Crystal record: Zn3Ag5Al4 (Cm)

Zn3Ag5Al4 was built from Ag2Al (Cmcm) by replacing 37.5% of the Ag by Zn in an ordered pattern.

We optimised the atoms and lattice with plane-wave PBEsol, keeping the symmetry. For comparison we relaxed it with the machine-learned potential SevenNet-l3i5 and r2SCAN.

Computing times, on virtual CPUs of a shared AMD EPYC server
Method | k-points | One run
PBEsol | 8×8×8 | 3.9 min on 1 CPU
r2SCAN | 8×8×8 | 1.7 min on 2 CPUs
SevenNet-l3i5 | n/a | under 1 s on 1 CPU
One run is the wall time to compute the 12-atom cell from scratch, at fixed geometry with those k-points, plus any analysis of its bands, orbitals and charges, which differs between methods.

The density of states is a broadened average over interpolated bands, and can be 20% or more from the value at the Fermi level itself.

data_Zn3Ag5Al4
_symmetry_space_group_name_H-M 'Cm'
_symmetry_Int_Tables_number 8
_cell_length_a 9.579
_cell_length_b 9.373
_cell_length_c 4.797
_cell_angle_alpha 90
_cell_angle_beta 119.96
_cell_angle_gamma 90
loop_
_atom_site_label
_atom_site_fract_x
_atom_site_fract_y
_atom_site_fract_z
Al1 0.627 0 0.321
Al2 0.1205 0 0.3095
Al3 0.1271 0.2514 0.6854
Ag1 0.7837 0 0.9802
Zn1 0.2915 0 0.983
Ag2 0.4618 0.2465 0.0233
Zn2 0.2932 0.2518 0.3508
Ag3 0.4461 0 0.6315
Ag4 0.9669 0 0.6556

Property | Method and value
Formation energy (eV/atom) | PBEsol gives −0.084, SevenNet-l3i5 gives −0.070, r2SCAN gives −0.029
Volume per atom (Å³) | PBEsol gives 15.55, SevenNet-l3i5 gives 16.59, r2SCAN gives 15.80
Bulk modulus (GPa) | PBEsol gives 106, SevenNet-l3i5 gives 84, r2SCAN gives 102
Density of states within 0.4 eV of E_F (states/eV per atom) | PBEsol gives 0.19, r2SCAN gives 0.19
Shear modulus (GPa) | PBEsol gives 51, SevenNet-l3i5 gives 9, r2SCAN gives 49
Debye temperature from elasticity (K) | PBEsol gives 347, SevenNet-l3i5 gives 147, r2SCAN gives 340

It has no band gap in PBEsol.

At 0 K, PBEsol finds no imaginary vibration at the zone centre.